Relaxed structures: BiSI

In BiSI, a fraction x of the S atoms was replaced by Se. Every composition used one cell of 12 atoms with 4 of these sites, and the atoms and the lattice relaxed.

BiSI (Pnma), relaxed in AM05 (VASP):
{"group": "Pnma", "cell": {"a": 8.613, "b": 4.123, "c": 11.189}, "sites": [["Bi", "4c", 0.1118, 0.75, 0.1232], ["I", "4c", 0.0374, 0.75, 0.6912], ["S", "4c", 0.1661, 0.25, 0.9672]]}

BiSI (Pnma), relaxed in LDA (CP2K):
{"group": "Pnma", "cell": {"a": 8.387, "b": 4.137, "c": 10.041}, "sites": [["Bi", "4c", 0.1382, 0.75, 0.1231], ["I", "4c", 0.0052, 0.75, 0.666], ["S", "4c", 0.1615, 0.25, 0.9461]]}

Bi4SeS3I4 (Pm), unstable to distortion according to a learned potential, relaxed in PBEsol (GPAW):
{"group": "Pm", "cell": {"a": 8.505, "b": 4.141, "c": 10.374, "beta": 90.7}, "sites": [["Bi", "1a", 0.3676, 0, 0.6216], ["Bi", "1a", 0.871, 0, 0.8687], ["Bi", "1b", 0.1343, 0.5, 0.1265], ["Bi", "1b", 0.6325, 0.5, 0.3792], ["I", "1a", 0.4832, 0, 0.1746], ["I", "1a", 0.988, 0, 0.3296], ["I", "1b", 0.0226, 0.5, 0.6683], ["I", "1b", 0.5118, 0.5, 0.8255], ["S", "1a", 0.1613, 0, 0.9546], ["S", "1a", 0.6623, 0, 0.55], ["S", "1b", 0.3399, 0.5, 0.4501], ["Se", "1b", 0.8257, 0.5, 0.0514]]}

Bi4SeS3I4 (Pm), unstable to distortion according to a learned potential, relaxed in AM05 (VASP) (doubtful: it relaxed to a cell whose proportions differ from the given one's by over 8%):
{"group": "Pm", "cell": {"a": 8.606, "b": 4.135, "c": 11.496, "beta": 90.05}, "sites": [["Bi", "1a", 0.3906, 0, 0.6194], ["Bi", "1a", 0.8938, 0, 0.8752], ["Bi", "1b", 0.1104, 0.5, 0.1251], ["Bi", "1b", 0.609, 0.5, 0.3777], ["I", "1a", 0.4573, 0, 0.1973], ["I", "1a", 0.962, 0, 0.3059], ["I", "1b", 0.05, 0.5, 0.6967], ["I", "1b", 0.5429, 0.5, 0.7977], ["S", "1a", 0.1663, 0, 0.9733], ["S", "1a", 0.6674, 0, 0.5278], ["S", "1b", 0.3331, 0.5, 0.4683], ["Se", "1b", 0.8173, 0.5, 0.0355]]}

Bi4SeS3I4 (Pm), unstable to distortion according to a learned potential, relaxed in LDA (CP2K):
{"group": "Pm", "cell": {"a": 8.446, "b": 4.146, "c": 10.147, "beta": 91.23}, "sites": [["Bi", "1a", 0.3618, 0, 0.6216], ["Bi", "1a", 0.8678, 0, 0.8665], ["Bi", "1b", 0.1389, 0.5, 0.1253], ["Bi", "1b", 0.6369, 0.5, 0.3837], ["I", "1a", 0.4925, 0, 0.1719], ["I", "1a", 0.9955, 0, 0.3326], ["I", "1b", 0.0141, 0.5, 0.6606], ["I", "1b", 0.5012, 0.5, 0.8321], ["S", "1a", 0.1627, 0, 0.9495], ["S", "1a", 0.6611, 0, 0.5583], ["S", "1b", 0.3401, 0.5, 0.4459], ["Se", "1b", 0.8275, 0.5, 0.0519]]}

Bi2SeSI2 (Pmc21), unstable to distortion according to a learned potential, relaxed in PBEsol (GPAW):
{"group": "Pmc2_1", "cell": {"a": 4.154, "b": 10.475, "c": 8.554}, "sites": [["Bi", "2a", 0, 0.1266, 0.3667], ["Bi", "2b", 0.5, 0.3789, 0.6281], ["I", "2a", 0, 0.4224, 0.9788], ["I", "2b", 0.5, 0.0758, 0.0152], ["S", "2b", 0.5, 0.2962, 0.3385], ["Se", "2a", 0, 0.1978, 0.6727]]}

Bi2SeSI2 (Pmc21), unstable to distortion according to a learned potential, relaxed in AM05 (VASP) (doubtful: it relaxed to a cell whose proportions differ from the given one's by over 8%):
{"group": "Pmc2_1", "cell": {"a": 4.148, "b": 11.849, "c": 8.6}, "sites": [["Bi", "2a", 0, 0.1256, 0.3943], ["Bi", "2b", 0.5, 0.371, 0.6026], ["I", "2a", 0, 0.4596, 0.9407], ["I", "2b", 0.5, 0.0492, 0.0452], ["S", "2b", 0.5, 0.2708, 0.3327], ["Se", "2a", 0, 0.2169, 0.6845]]}

Bi2SeSI2 (Pmc21), unstable to distortion according to a learned potential, relaxed in LDA (CP2K):
{"group": "Pmc2_1", "cell": {"a": 4.157, "b": 10.228, "c": 8.502}, "sites": [["Bi", "2a", 0, 0.1326, 0.3619], ["Bi", "2b", 0.5, 0.3829, 0.6331], ["I", "2a", 0, 0.4114, 0.99], ["I", "2b", 0.5, 0.0762, 0.0064], ["S", "2b", 0.5, 0.3064, 0.3382], ["Se", "2a", 0, 0.198, 0.6705]]}

Bi4Se3SI4 (Pm), unstable to distortion according to a learned potential, relaxed in r2SCAN (VASP):
{"group": "Pm", "cell": {"a": 8.929, "b": 4.243, "c": 10.946, "beta": 90.42}, "sites": [["Bi", "1a", 0.3818, 0, 0.6223], ["Bi", "1a", 0.8852, 0, 0.8694], ["Bi", "1b", 0.115, 0.5, 0.1302], ["Bi", "1b", 0.6128, 0.5, 0.3744], ["I", "1a", 0.4757, 0, 0.182], ["I", "1a", 0.9815, 0, 0.3224], ["I", "1b", 0.0237, 0.5, 0.6771], ["I", "1b", 0.5122, 0.5, 0.8171], ["S", "1b", 0.3435, 0.5, 0.4611], ["Se", "1a", 0.1693, 0, 0.9583], ["Se", "1a", 0.67, 0, 0.545], ["Se", "1b", 0.8294, 0.5, 0.0407]]}

Bi4Se3SI4 (Pm), unstable to distortion according to a learned potential, relaxed in PBEsol (GPAW):
{"group": "Pm", "cell": {"a": 8.584, "b": 4.17, "c": 10.545, "beta": 90.41}, "sites": [["Bi", "1a", 0.3669, 0, 0.6215], ["Bi", "1a", 0.8693, 0, 0.8699], ["Bi", "1b", 0.1304, 0.5, 0.131], ["Bi", "1b", 0.6282, 0.5, 0.3735], ["I", "1a", 0.4773, 0, 0.1754], ["I", "1a", 0.9824, 0, 0.3287], ["I", "1b", 0.022, 0.5, 0.6713], ["I", "1b", 0.5122, 0.5, 0.8227], ["S", "1b", 0.3402, 0.5, 0.4532], ["Se", "1a", 0.1719, 0, 0.9503], ["Se", "1a", 0.6732, 0, 0.5526], ["Se", "1b", 0.826, 0.5, 0.0498]]}

Bi4Se3SI4 (Pm), unstable to distortion according to a learned potential, relaxed in AM05 (VASP) (doubtful: it relaxed to a cell whose proportions differ from the given one's by over 8%):
{"group": "Pm", "cell": {"a": 8.585, "b": 4.162, "c": 11.946, "beta": 90.04}, "sites": [["Bi", "1a", 0.3928, 0, 0.6211], ["Bi", "1a", 0.8951, 0, 0.8735], ["Bi", "1b", 0.1051, 0.5, 0.1237], ["Bi", "1b", 0.6038, 0.5, 0.3792], ["I", "1a", 0.4435, 0, 0.2095], ["I", "1a", 0.9465, 0, 0.2933], ["I", "1b", 0.0515, 0.5, 0.7014], ["I", "1b", 0.5446, 0.5, 0.7934], ["S", "1b", 0.3329, 0.5, 0.477], ["Se", "1a", 0.1829, 0, 0.9697], ["Se", "1a", 0.6847, 0, 0.5315], ["Se", "1b", 0.8166, 0.5, 0.0267]]}

Bi4Se3SI4 (Pm), unstable to distortion according to a learned potential, relaxed in LDA (CP2K):
{"group": "Pm", "cell": {"a": 8.549, "b": 4.165, "c": 10.346, "beta": 90.86}, "sites": [["Bi", "1a", 0.3629, 0, 0.618], ["Bi", "1a", 0.8682, 0, 0.8716], ["Bi", "1b", 0.133, 0.5, 0.1339], ["Bi", "1b", 0.6307, 0.5, 0.3733], ["I", "1a", 0.486, 0, 0.1684], ["I", "1a", 0.9895, 0, 0.3365], ["I", "1b", 0.0165, 0.5, 0.6679], ["I", "1b", 0.5045, 0.5, 0.8251], ["S", "1b", 0.3389, 0.5, 0.4458], ["Se", "1a", 0.1722, 0, 0.9508], ["Se", "1a", 0.6709, 0, 0.5553], ["Se", "1b", 0.8267, 0.5, 0.0534]]}

BiSeI (Pnma), unstable to distortion according to a learned potential, relaxed in AM05 (VASP) (doubtful: it relaxed to a cell whose proportions differ from the given one's by over 8%):
{"group": "Pnma", "cell": {"a": 8.581, "b": 4.176, "c": 12.098}, "sites": [["Bi", "4c", 0.1047, 0.75, 0.1234], ["I", "4c", 0.0538, 0.75, 0.7085], ["Se", "4c", 0.1833, 0.25, 0.9724]]}
